Computed properties of CsRbMg2SbP (P-3m1)

This crystal was built from CsRbZn2P2 (P-3m1) by making a 2 + 2 superlattice of P and Sb (0001) planes, then replacing Zn by Mg.

How was it computed?
VASP relaxed the cell in PBEsol, with PBE PAW potentials (Mg, P, Rb_sv, Sb, Cs_sv), a 500 eV cutoff, Gaussian smearing of 0.1 eV. That geometry also served for the hybrid HSE06 (VASP). A copy was also relaxed with the machine-learned potential PET-OMat-S.

Computing times, on virtual CPUs of a shared Intel Xeon server
Method | k-points | One run
PBEsol (VASP) | 8×8×1 | 3.8 min on 1 CPU
r2SCAN (VASP) | 8×8×1 | 3.7 min on 6 CPUs
HSE06 (VASP) | 4×4×1 | 4.7 min on 6 CPUs
PET-OMat-S | n/a | under 1 s on 1 CPU
One run is the wall time to compute the 12-atom cell from scratch, at fixed geometry with those k-points, plus any analysis of its bands, orbitals and charges, which differs between methods.

Spin-orbit coupling is left out of the properties listed below, though the crystal holds Sb. The formation energy's elemental references include orthorhombic P.

What does the calculation predict?
Property | PBEsol | HSE06 | PET-OMat-S
Band gap (eV) | 0.47 | 1.15 | n/a
Formation energy (eV/atom) | −0.418 | n/a | −0.423
Volume per atom (Å³) | 34.46 | n/a | 36.33
Bulk modulus (GPa) | 24 | n/a | 22

In PBEsol the gap is direct; the valence edge is mainly Sb p; the conduction edge is mainly P s and Mg s. r2SCAN in the program VASP disagrees on the formation energy, giving −0.569 eV/atom.

What is known of its stability?
At 0 K, PET-OMat-S finds no imaginary vibration in a supercell of 48 atoms.

Where are the atoms?
The crystal is trigonal (P-3m1). Its primitive cell in POSCAR format:
CsRbMg2SbP
1.0
4.6212 0 0
-2.3106 4.0021 0
0 0 22.3603
Sb P Mg Rb Cs
2 2 4 2 2
Direct
0.3333 0.6667 0.3658
0.6667 0.3333 0.6342
0.3333 0.6667 0.8755
0.6667 0.3333 0.1245
0.3333 0.6667 0.1251
0.3333 0.6667 0.6354
0.6667 0.3333 0.3646
0.6667 0.3333 0.8749
0 0 0.2402
0 0 0.7598
0 0 0
0 0 0.5